YPtSn (P-62m)

The starting structure is a calculated one from the Open Quantum Materials Database.

Structure relaxed by r2SCAN in our DFT code. Relaxed separately: PBEsol (our DFT code) and the machine-learned potential PET-OMat-S.

Computing times, on virtual CPUs of a shared AMD EPYC server
Method | k-points | One run
r2SCAN (our DFT code) | 5×5×9 | 60 s on 1 CPU
r2SCAN (VASP) | 5×5×9 | not given
PBEsol (our DFT code) | 5×5×9 | 34 s on 1 CPU
r2SCAN+SOC (our DFT code) | 5×5×9 | 62 s on 2 CPUs
HSE06 (our DFT code) | 5×5×9 | 64 s on 8 CPUs
PET-OMat-S | n/a | under 1 s on 1 CPU
One run is the wall time to compute the 9-atom cell from scratch, at fixed geometry with those k-points, plus any analysis of its bands, orbitals and charges, which differs between methods.

The density of states is a broadened average over interpolated bands, and can be 20% or more from the value at the Fermi level itself.

The crystal is hexagonal, P-62m (No. 189), with a = 7.484 Å, c = 4.017 Å. Its sites are Y 3f (0, 0.5947, 0); Sn 3g (0, 0.2586, 1/2); Pt 1a (0, 0, 0), 2d (1/3, 2/3, 1/2).

Property | r2SCAN | PBEsol | PET-OMat-S
Formation energy (eV/atom) | −1.197 | −1.143 | −1.100
Volume per atom (Å³) | 21.65 | 21.11 | 22.01
Bulk modulus (GPa) | n/a | 122 | 106
Density of states at E_F (states/eV per atom) | 0.29 | 0.31 | n/a
Shear modulus (GPa) | n/a | 60 | 52
Debye temperature from elasticity (K) | n/a | 286 | 268
Highest phonon at Γ (cm⁻¹) | n/a | 190 | 182

It has no band gap in r2SCAN. It has none in HSE06 either.

At 0 K, PBEsol finds no imaginary vibration at the zone centre.